Monoclinic Sc2In2AlN5 from first principles

The starting structure is that of ScN (Fm-3m), with 2/5 of the Sc replaced by In and 1/5 of the Sc replaced by Al in one ordered arrangement.

Our DFT code relaxed the cell in PBEsol, with our DFT code's soft PAW datasets, plane waves to 420 eV, Gaussian smearing of 0.02 eV. That geometry also served for the hybrid HSEsol (our DFT code). A copy was also relaxed with the machine-learned potential PET-OMat-S+D3(BJ).

Computing times, on virtual CPUs of a shared Intel Xeon (Granite Rapids) server
Method | k-points | One run
PBEsol (our DFT code) | 8×8×8 | 3 min on 1 CPU
MS2 (VASP) | 8×8×8 | not given
HSEsol (our DFT code) | 5×5×5 | 82 s on 8 CPUs
PET-OMat-S+D3(BJ) | n/a | under 1 s on 1 CPU
One run is the wall time to compute the 10-atom cell from scratch, at fixed geometry with those k-points, plus any analysis of its bands, orbitals and charges, which differs between methods.

The HSEsol k-mesh misses a band edge, which was reached by a step of 0.20 eV along the PBEsol bands.

data_Sc2In2AlN5
_symmetry_space_group_name_H-M 'Cm'
_symmetry_Int_Tables_number 8
_cell_length_a 10.407
_cell_length_b 3.169
_cell_length_c 7.764
_cell_angle_alpha 90
_cell_angle_beta 119.17
_cell_angle_gamma 90
loop_
_atom_site_label
_atom_site_fract_x
_atom_site_fract_y
_atom_site_fract_z
N1 0.807 0 0.7004
N2 0.9888 0 0.4883
N3 0.2112 0 0.2882
N4 0.3931 0 0.1085
N5 0.6019 0 0.917
Al1 0.7981 0 0.1985
Sc1 0.0014 0 0.0053
Sc2 0.3986 0 0.5927
In1 0.1994 0 0.8045
In2 0.6005 0 0.3966

Method | Band gap (eV) | Formation energy (eV/atom) | Volume per atom (Å³) | Mean static permittivity
PBEsol | 1.83 | −0.928 | 11.18 | 43.4
HSEsol | 3.05 | n/a | n/a | n/a
PET-OMat-S+D3(BJ) | n/a | −0.989 | 11.24 | n/a

In PBEsol the valence edge is mainly N p; the conduction edge is mainly Sc d.

At 0 K, PBEsol finds no imaginary vibration at the zone centre.